Relaxed structures: Ba2Sr2SiGe

In Ba2Sr2SiGe, every Ba atom was replaced by Ca or Ra. Each began in the structure of Ba2Sr2SiGe, and the atoms and the lattice relaxed within its symmetry.

Ba2Sr2SiGe (P-4m2), relaxed in PBEsol (VASP):
{"group": "P-4m2", "cell": {"a": 5.473, "c": 7.734}, "sites": [["Ba", "2g", 0, 0.5, 0.2507], ["Ge", "1c", 0.5, 0.5, 0.5], ["Si", "1a", 0, 0, 0], ["Sr", "2g", 0, 0.5, 0.7525]]}

Ba2Sr2SiGe (P-4m2), relaxed in HSE12s (VASP):
{"group": "P-4m2", "cell": {"a": 5.56, "c": 7.866}, "sites": [["Ba", "2g", 0, 0.5, 0.2504], ["Ge", "1c", 0.5, 0.5, 0.5], ["Si", "1a", 0, 0, 0], ["Sr", "2g", 0, 0.5, 0.7524]]}

Ba2Sr2SiGe (P-4m2), relaxed in vdW-DF-C09 (SIESTA):
{"group": "P-4m2", "cell": {"a": 5.467, "c": 7.731}, "sites": [["Ba", "2g", 0, 0.5, 0.2509], ["Ge", "1c", 0.5, 0.5, 0.5], ["Si", "1a", 0, 0, 0], ["Sr", "2g", 0, 0.5, 0.7524]]}

Ca2Sr2SiGe (P-4m2), relaxed in PBEsol (VASP):
{"group": "P-4m2", "cell": {"a": 5.194, "c": 7.339}, "sites": [["Ca", "2g", 0, 0.5, 0.2502], ["Ge", "1c", 0.5, 0.5, 0.5], ["Si", "1a", 0, 0, 0], ["Sr", "2g", 0, 0.5, 0.7511]]}

Ca2Sr2SiGe (P-4m2), relaxed in HSE12s (VASP):
{"group": "P-4m2", "cell": {"a": 5.259, "c": 7.429}, "sites": [["Ca", "2g", 0, 0.5, 0.2493], ["Ge", "1c", 0.5, 0.5, 0.5], ["Si", "1a", 0, 0, 0], ["Sr", "2g", 0, 0.5, 0.7509]]}

Ca2Sr2SiGe (P-4m2), relaxed in vdW-DF-C09 (SIESTA):
{"group": "P-4m2", "cell": {"a": 5.185, "c": 7.33}, "sites": [["Ca", "2g", 0, 0.5, 0.2501], ["Ge", "1c", 0.5, 0.5, 0.5], ["Si", "1a", 0, 0, 0], ["Sr", "2g", 0, 0.5, 0.7507]]}

Ra2Sr2SiGe (P-4m2), relaxed in PBEsol (VASP):
{"group": "P-4m2", "cell": {"a": 5.557, "c": 7.858}, "sites": [["Ge", "1c", 0.5, 0.5, 0.5], ["Ra", "2g", 0, 0.5, 0.2503], ["Si", "1a", 0, 0, 0], ["Sr", "2g", 0, 0.5, 0.7529]]}

Ra2Sr2SiGe (P-4m2), relaxed in HSE12s (VASP):
{"group": "P-4m2", "cell": {"a": 5.649, "c": 7.996}, "sites": [["Ge", "1c", 0.5, 0.5, 0.5], ["Ra", "2g", 0, 0.5, 0.2501], ["Si", "1a", 0, 0, 0], ["Sr", "2g", 0, 0.5, 0.7524]]}

Ra2Sr2SiGe (P-4m2), relaxed in HSE06 (VASP):
{"group": "P-4m2", "cell": {"a": 5.648, "c": 7.997}, "sites": [["Ge", "1c", 0.5, 0.5, 0.5], ["Ra", "2g", 0, 0.5, 0.2503], ["Si", "1a", 0, 0, 0], ["Sr", "2g", 0, 0.5, 0.7525]]}

Ra2Sr2SiGe (P-4m2), held on the lattice of Ba2Sr2SiGe, relaxed in r2SCAN (VASP):
{"group": "P-4m2", "cell": {"a": 5.551, "c": 7.849}, "sites": [["Ge", "1c", 0.5, 0.5, 0.5], ["Ra", "2g", 0, 0.5, 0.2505], ["Si", "1a", 0, 0, 0], ["Sr", "2g", 0, 0.5, 0.752]]}

Ra2Sr2SiGe (P-4m2), held on the lattice of Ba2Sr2SiGe, relaxed in PBEsol (VASP):
{"group": "P-4m2", "cell": {"a": 5.473, "c": 7.734}, "sites": [["Ge", "1c", 0.5, 0.5, 0.5], ["Ra", "2g", 0, 0.5, 0.2499], ["Si", "1a", 0, 0, 0], ["Sr", "2g", 0, 0.5, 0.7529]]}

Ra2Sr2SiGe (P-4m2), held on the lattice of Ba2Sr2SiGe, relaxed in HSE12s (VASP):
{"group": "P-4m2", "cell": {"a": 5.558, "c": 7.863}, "sites": [["Ge", "1c", 0.5, 0.5, 0.5], ["Ra", "2g", 0, 0.5, 0.2497], ["Si", "1a", 0, 0, 0], ["Sr", "2g", 0, 0.5, 0.7521]]}

Ra2Sr2SiGe (P-4m2), held on the lattice of Ba2Sr2SiGe, relaxed in HSE06 (VASP):
{"group": "P-4m2", "cell": {"a": 5.556, "c": 7.861}, "sites": [["Ge", "1c", 0.5, 0.5, 0.5], ["Ra", "2g", 0, 0.5, 0.25], ["Si", "1a", 0, 0, 0], ["Sr", "2g", 0, 0.5, 0.7522]]}
